Tetragonal V2InO4 from first principles

The starting structure is that of V2AlO4 (I41/amd), with Al replaced by In.

VASP relaxed the atoms and the lattice in PBE+U, with PBE PAW potentials (O, V_pv, In_d), a 520 eV cutoff, Gaussian smearing of 0.05 eV, U = 3.25 eV on V d and 5×5×5 k-points along the computed cell's own vectors. r2SCAN was run once at that geometry, with no U, from the same starting spins. The spins are collinear and spin–orbit coupling is left out, so no moment has an orbital part. An atom's moment is the part within a sphere round it, so the atoms' moments needn't add up to the cell's. In a test, such moments on V to Ni lay typically 0.2 to 0.4 μB from measured ordered moments. In a test, a search of spin orders like the one below ended with antiparallel spins for three in four known antiferromagnets, and with parallel ones for seven in eight ferromagnets.

Computing times, on virtual CPUs of a shared server
Method | k-points | Work | Runs | Total CPU time
PBE+U (VASP) | 5×5×5 | 1 cell of 14 atoms, relaxed | 9 | 3.7 h
r2SCAN (VASP) | 5×5×5 | 1 cell of 14 atoms, fixed geometry | 1 | 43 min
A total includes any relaxation, mostly from another method's geometry, and further runs for band edges, spin states, other properties or references, whose cells and meshes can differ.

In a metal, r2SCAN tends to overstate moments. The PBE+U formation energy is against the pure elements, each relaxed by the same method but with no U on V. It includes the fitted corrections of Wang et al. (2021) that the Materials Project uses: −0.687 eV for each O and −1.700 eV for each V. In a test on known compounds, such values lay typically 0.05 eV per atom from measured enthalpies, and over 0.18 in one case of ten. It doesn't show whether the crystal is stable against other compounds.

Net spin moment of the 14-atom cell: PBE+U gives 0.00 μB, r2SCAN gives 0.00 μB
Formation energy: PBE+U gives −2.224 eV/atom
Volume: PBE+U gives 12.30 Å³ per atom

In PBE+U the state given has antiparallel spins that cancel, and no gap or one of under 0.1 eV. Its spins started with sizes of 3 μB on V. The crystal was first relaxed from a start with parallel spins, and two other patterns of signs were then tried at that geometry. The lower lay 188 meV per atom of V below the first state, so it was relaxed in its turn and is the one given. The first had parallel spins, with a net moment of 9.98 μB for this cell. An order that wasn't tried may lie lower. The relaxation kept the symmetry of the atoms and their starting spins. Any distortions of under 0.02 Å were then averaged out.

The crystal is tetragonal (I41/amd). Its 14-atom cell in extended XYZ format, in Å:
14
Lattice="-3.0741 3.0741 4.5542 3.0741 -3.0741 4.5542 3.0741 3.0741 -4.5542" pbc="T T T"
O 3.074 -1.649 3.557
O 1.425 3.074 1.279
O 3.074 1.425 -1.279
O 1.649 0 5.834
O 4.723 0 0.998
O 0 1.649 3.275
O 3.074 1.649 3.557
O 1.425 0 0.998
V 1.537 3.074 3.416
V -1.537 3.074 3.416
V 0 1.537 1.139
V 0 4.611 1.139
In 3.074 0 2.277
In 0 0 4.554

Spin moments in μB, in the same order of atoms:
PBE+U: −0.02 0.02 −0.02 0.02 0.02 −0.02 −0.02 0.02 2.26 2.26 −2.26 −2.26 0.00 0.00
r2SCAN: −0.01 0.01 −0.01 0.01 0.01 −0.01 −0.01 0.01 2.18 2.18 −2.18 −2.18 0.00 0.00